Ca2Cr2GeO7 (P-421m)

The starting structure is that of Ca2Al2SiO7 (P-421m), with Al replaced by Cr, and Si replaced by Ge.

Method
VASP relaxed the atoms and the lattice in PBE+U, with PBE PAW potentials (O, Ca_pv, Cr_pv, Ge_d), a 520 eV cutoff, Gaussian smearing of 0.05 eV, U = 3.7 eV on Cr d and 3×3×4 k-points along the computed cell's own vectors. r2SCAN was run once at that geometry, with no U, from the same starting spins. Its potential for Cr has the 3p shell in the core. The spins are collinear and spin–orbit coupling is left out, so no moment has an orbital part. An atom's moment is the part within a sphere round it, so the atoms' moments needn't add up to the cell's. In a test, such moments on V to Ni lay typically 0.2 to 0.4 μB from measured ordered moments. In a test, a search of spin orders like the one below ended with antiparallel spins for three in four known antiferromagnets, and with parallel ones for seven in eight ferromagnets.

Computing times, on virtual CPUs of a shared Intel Xeon server
Method | k-points | Work | Runs | Total CPU time
PBE+U (VASP) | 3×3×4 | 1 cell of 24 atoms, relaxed | 4 | 2.4 h
r2SCAN (VASP) | 3×3×4 | 1 cell of 24 atoms, fixed geometry | 1 | 51 min
A total includes any relaxation, mostly from another method's geometry, and further runs for band edges, spin states, other properties or references, whose cells and meshes can differ.

A machine-learned potential finds that the relaxed structure, once disturbed, distorts and gains about 37 meV per atom or more. The PBE+U formation energy is against the pure elements, each relaxed by the same method but with no U on Cr. It includes the fitted corrections of Wang et al. (2021) that the Materials Project uses: −0.687 eV for each O and −1.999 eV for each Cr. In a test on known compounds, such values lay typically 0.05 eV per atom from measured enthalpies, and over 0.18 in one case of ten. It doesn't show whether the crystal is stable against other compounds.

Structure
The crystal is tetragonal, P-421m (No. 113), with a = 7.828 Å, c = 5.483 Å. These and the sites are of the conventional cell, and the computed one has 24 atoms.

Element | Site | Position | Spin moment in PBE+U (μB) | Spin moment in r2SCAN (μB)
O | 4e | 0.1417, 0.3583, 0.3251 | −0.04 | −0.01
O | 8f | 0.0958, 0.1534, 0.8030 | 0.01 | 0.03
O | 2c | 1/2, 0, 0.2144 | 0.01 | 0.03
Ca | 4e | 0.3418, 0.1582, 0.5139 | 0.02 | 0.03
Cr | 4e | 0.6392, 0.1392, 0.0081 | 2.83 | 2.74
Ge | 2a | 0, 0, 0 | 0.01 | 0.01

Results
Property | Method and value
Net spin moment of the 24-atom cell | PBE+U gives 12.00 μB, r2SCAN gives 12.00 μB
Formation energy | PBE+U gives −2.457 eV/atom
Volume | PBE+U gives 14.00 Å³ per atom

In PBE+U the state given has parallel spins, and a gap at the computed k-points. Its spins started with sizes of 4 μB on Cr. The crystal was first relaxed from a start with parallel spins, and two other patterns of signs were then tried at that geometry. The first state is the one given. The nearest other had antiparallel spins that cancel, and lay within 1 meV per atom of Cr of it, above or below. So small a difference leaves the true order open. The relaxation kept the symmetry of the atoms and their starting spins. Any distortions of under 0.02 Å were then averaged out.